Relaxed structures: Hg6S2Te3Se

In Hg6S2Te3Se, every Hg atom was replaced by Mg, Zn or Cd. Each began in the structure of Hg6S2Te3Se, and the atoms and the lattice relaxed within its symmetry.

Hg6S2Te3Se (P1), relaxed in HISS (our DFT code):
12
Lattice="3.8272 -6.5896 -0.0157 3.8248 6.5881 -0.0247 -2.5917 -0.0044 7.2045" pbc="T T T"
Hg 3.863 -5.546 0.015
Te 3.796 -1.164 2.621
S -0.045 1.06 2.625
Te 3.784 3.354 2.616
Hg 2.372 1.085 3.413
Hg 2.575 -3.493 3.567
Hg 2.567 5.641 3.658
Se 2.498 -3.367 6.23
S -1.321 -1.019 6.25
Te 2.476 1.116 6.21
Hg 1.137 -1.208 7.035
Hg 1.22 3.502 7.036

Hg6S2Te3Se (P1), relaxed in LDA (SIESTA):
12
Lattice="3.794 -6.551 -0.0052 3.7942 6.5511 -0.0076 -2.5444 -0.0013 7.1405" pbc="T T T"
Hg 3.848 -5.524 0.038
Te 3.776 -1.166 2.615
S -0.04 1.048 2.595
Te 3.765 3.343 2.614
Hg 2.348 1.083 3.381
Hg 2.572 -3.499 3.565
Hg 2.56 5.635 3.659
Se 2.5 -3.344 6.203
S -1.289 -1.003 6.197
Te 2.485 1.117 6.169
Hg 1.133 -1.197 6.966
Hg 1.24 3.497 6.971

Mg6S2Te3Se (P1), relaxed in PBEsol (our DFT code):
12
Lattice="3.7229 -6.4641 0.0188 3.7229 6.4641 0.0156 -2.4523 -0.0017 6.993" pbc="T T T"
Mg 3.844 -5.462 0.09
Te 3.729 -1.134 2.581
S -0.015 1.049 2.56
Te 3.713 3.315 2.579
Mg 2.294 1.082 3.365
Mg 2.564 -3.451 3.512
Mg 2.558 5.599 3.611
Se 2.479 -3.322 6.087
S -1.239 -0.998 6.068
Te 2.491 1.082 6.115
Mg 1.112 -1.236 6.811
Mg 1.216 3.463 6.809

Mg6S2Te3Se (P1), relaxed in HISS (our DFT code):
12
Lattice="3.7275 -6.4685 0.0171 3.7277 6.4686 0.0145 -2.4581 -0.0015 7.0022" pbc="T T T"
Mg 3.849 -5.465 0.087
Te 3.73 -1.133 2.583
S -0.015 1.05 2.567
Te 3.716 3.314 2.582
Mg 2.294 1.083 3.367
Mg 2.566 -3.452 3.515
Mg 2.559 5.601 3.613
Se 2.482 -3.32 6.092
S -1.241 -1.001 6.075
Te 2.491 1.083 6.116
Mg 1.111 -1.234 6.822
Mg 1.217 3.464 6.821

Mg6S2Te3Se (P1), relaxed in HSE06 (VASP):
12
Lattice="3.7313 -6.477 0.0174 3.7314 6.4771 0.015 -2.4599 -0.0013 7.0103" pbc="T T T"
Mg 3.853 -5.471 0.085
Te 3.734 -1.134 2.587
S -0.016 1.052 2.567
Te 3.721 3.317 2.586
Mg 2.296 1.084 3.373
Mg 2.57 -3.456 3.52
Mg 2.563 5.606 3.616
Se 2.485 -3.323 6.1
S -1.242 -1.002 6.082
Te 2.494 1.085 6.124
Mg 1.113 -1.235 6.831
Mg 1.219 3.467 6.83

Mg6S2Te3Se (P1), relaxed in LDA (SIESTA):
12
Lattice="3.7138 -6.4366 0.0125 3.7121 6.4356 0.0088 -2.458 -0.0017 6.9773" pbc="T T T"
Mg 3.832 -5.441 0.082
Te 3.714 -1.128 2.567
S -0.02 1.047 2.55
Te 3.696 3.303 2.567
Mg 2.287 1.079 3.352
Mg 2.549 -3.432 3.495
Mg 2.543 5.575 3.595
Se 2.463 -3.31 6.065
S -1.246 -0.996 6.053
Te 2.473 1.075 6.091
Mg 1.101 -1.231 6.792
Mg 1.202 3.442 6.793

Zn6S2Te3Se (P1), relaxed in HISS (our DFT code):
12
Lattice="3.5485 -6.1454 0.0046 3.5482 6.1453 0.0032 -2.3609 -0.0007 6.6766" pbc="T T T"
Zn 3.647 -5.186 0.051
S -0.025 0.995 2.443
Te 3.536 -1.075 2.456
Te 3.529 3.132 2.455
Zn 2.177 1.022 3.196
Zn 2.43 -3.272 3.335
Zn 2.424 5.298 3.422
Se 2.349 -3.136 5.796
S -1.198 -0.955 5.789
Te 2.347 1.036 5.799
Zn 1.048 -1.143 6.515
Zn 1.154 3.278 6.518

Zn6S2Te3Se (P1), relaxed in LDA (SIESTA):
12
Lattice="3.517 -6.0932 0.008 3.5174 6.0934 0.0067 -2.3336 -0.0008 6.6107" pbc="T T T"
Zn 3.622 -5.153 0.07
Te 3.514 -1.07 2.436
S -0.024 0.981 2.415
Te 3.502 3.11 2.432
Zn 2.149 1.013 3.165
Zn 2.419 -3.26 3.306
Zn 2.414 5.267 3.405
Se 2.33 -3.117 5.747
S -1.182 -0.937 5.732
Te 2.334 1.03 5.754
Zn 1.031 -1.14 6.442
Zn 1.15 3.273 6.44

Cd6S2Te3Se (P1), relaxed in PBEsol (our DFT code):
12
Lattice="3.7927 -6.5748 0.0077 3.7923 6.5746 0.0058 -2.5185 -0.001 7.1383" pbc="T T T"
Cd 3.879 -5.542 0.056
Te 3.785 -1.153 2.625
S -0.025 1.064 2.605
Te 3.772 3.353 2.624
Cd 2.355 1.093 3.427
Cd 2.588 -3.487 3.567
Cd 2.581 5.655 3.656
Se 2.512 -3.357 6.204
S -1.277 -1.02 6.192
Te 2.514 1.109 6.209
Cd 1.141 -1.217 6.97
Cd 1.239 3.495 6.973

Cd6S2Te3Se (P1), relaxed in HISS (our DFT code):
12
Lattice="3.8134 -6.6089 0.0065 3.8133 6.6089 0.0047 -2.5346 -0.0009 7.1769" pbc="T T T"
Cd 3.903 -5.571 0.053
Te 3.803 -1.155 2.638
S -0.025 1.073 2.623
Te 3.792 3.371 2.637
Cd 2.367 1.102 3.447
Cd 2.6 -3.5 3.584
Cd 2.593 5.685 3.671
Se 2.524 -3.374 6.234
S -1.285 -1.03 6.225
Te 2.526 1.112 6.241
Cd 1.145 -1.226 7.009
Cd 1.242 3.507 7.01

Cd6S2Te3Se (P1), relaxed in HSE06 (VASP):
12
Lattice="3.8353 -6.6514 0.0074 3.8348 6.6511 0.0055 -2.5476 -0.0009 7.2195" pbc="T T T"
Cd 3.924 -5.605 0.05
S -0.025 1.079 2.637
Te 3.825 -1.162 2.655
Te 3.814 3.389 2.654
Cd 2.383 1.107 3.471
Cd 2.616 -3.521 3.605
Cd 2.608 5.716 3.69
Se 2.54 -3.393 6.272
S -1.292 -1.037 6.261
Te 2.542 1.12 6.28
Cd 1.155 -1.229 7.054
Cd 1.251 3.527 7.056

Cd6S2Te3Se (P1), relaxed in LDA (SIESTA):
12
Lattice="3.7592 -6.5155 0.0096 3.7576 6.5145 0.0067 -2.4931 -0.0013 7.0711" pbc="T T T"
Cd 3.847 -5.497 0.064
Te 3.755 -1.145 2.601
S -0.022 1.053 2.581
Te 3.738 3.326 2.6
Cd 2.335 1.082 3.396
Cd 2.567 -3.462 3.53
Cd 2.56 5.611 3.628
Se 2.49 -3.332 6.147
S -1.264 -1.008 6.135
Te 2.495 1.099 6.156
Cd 1.127 -1.21 6.901
Cd 1.229 3.468 6.904

Cd6S2Te3Se (P1), held on the lattice of Hg6S2Te3Se, relaxed in r2SCAN (our DFT code):
12
Lattice="3.8483 -6.6779 0.0071 3.848 6.6777 0.0039 -2.5581 -0.0017 7.2534" pbc="T T T"
Cd 3.939 -5.629 0.054
S -0.027 1.083 2.649
Te 3.837 -1.168 2.665
Te 3.826 3.406 2.664
Cd 2.389 1.112 3.483
Cd 2.625 -3.538 3.624
Cd 2.619 5.744 3.711
Se 2.547 -3.411 6.3
S -1.298 -1.041 6.291
Te 2.547 1.123 6.306
Cd 1.156 -1.239 7.084
Cd 1.253 3.544 7.086

Cd6S2Te3Se (P1), held on the lattice of Hg6S2Te3Se, relaxed in PBEsol (our DFT code):
12
Lattice="3.8117 -6.6184 0.0101 3.8116 6.6184 0.0068 -2.5281 -0.0017 7.184" pbc="T T T"
Cd 3.9 -5.579 0.056
Te 3.804 -1.159 2.644
S -0.025 1.072 2.623
Te 3.792 3.373 2.643
Cd 2.367 1.1 3.452
Cd 2.604 -3.508 3.591
Cd 2.597 5.691 3.679
Se 2.527 -3.378 6.245
S -1.281 -1.03 6.231
Te 2.529 1.115 6.249
Cd 1.149 -1.224 7.02
Cd 1.249 3.514 7.022

Cd6S2Te3Se (P1), held on the lattice of Hg6S2Te3Se, relaxed in HISS (our DFT code):
12
Lattice="3.8293 -6.5884 -0.0176 3.8265 6.5868 -0.0241 -2.5942 -0.003 7.203" pbc="T T T"
Cd 3.923 -5.553 0.028
Te 3.796 -1.152 2.615
S -0.046 1.067 2.624
Te 3.784 3.357 2.612
Cd 2.351 1.097 3.436
Cd 2.586 -3.492 3.571
Cd 2.578 5.665 3.656
Se 2.492 -3.366 6.223
S -1.333 -1.028 6.24
Te 2.492 1.105 6.232
Cd 1.103 -1.225 7.01
Cd 1.199 3.495 7.01

Cd6S2Te3Se (P1), held on the lattice of Hg6S2Te3Se, relaxed in HSE06 (VASP):
12
Lattice="3.8506 -6.6885 0.006 3.8499 6.6881 0.0038 -2.5605 -0.0011 7.244" pbc="T T T"
Cd 3.941 -5.636 0.045
S -0.027 1.086 2.647
Te 3.837 -1.167 2.664
Te 3.827 3.407 2.663
Cd 2.391 1.114 3.481
Cd 2.626 -3.539 3.614
Cd 2.618 5.747 3.698
Se 2.547 -3.411 6.292
S -1.3 -1.045 6.282
Te 2.548 1.126 6.3
Cd 1.158 -1.235 7.078
Cd 1.254 3.545 7.079

Cd6S2Te3Se (P1), held on the lattice of Hg6S2Te3Se, relaxed in LDA (SIESTA):
12
Lattice="3.7937 -6.5522 -0.0049 3.7934 6.552 -0.0072 -2.5433 -0.0012 7.139" pbc="T T T"
Cd 3.889 -5.527 0.048
Te 3.776 -1.148 2.609
S -0.033 1.06 2.603
Te 3.761 3.342 2.607
Cd 2.341 1.089 3.421
Cd 2.577 -3.478 3.548
Cd 2.572 5.641 3.644
Se 2.491 -3.347 6.185
S -1.298 -1.017 6.188
Te 2.496 1.104 6.199
Cd 1.113 -1.215 6.957
Cd 1.216 3.485 6.959
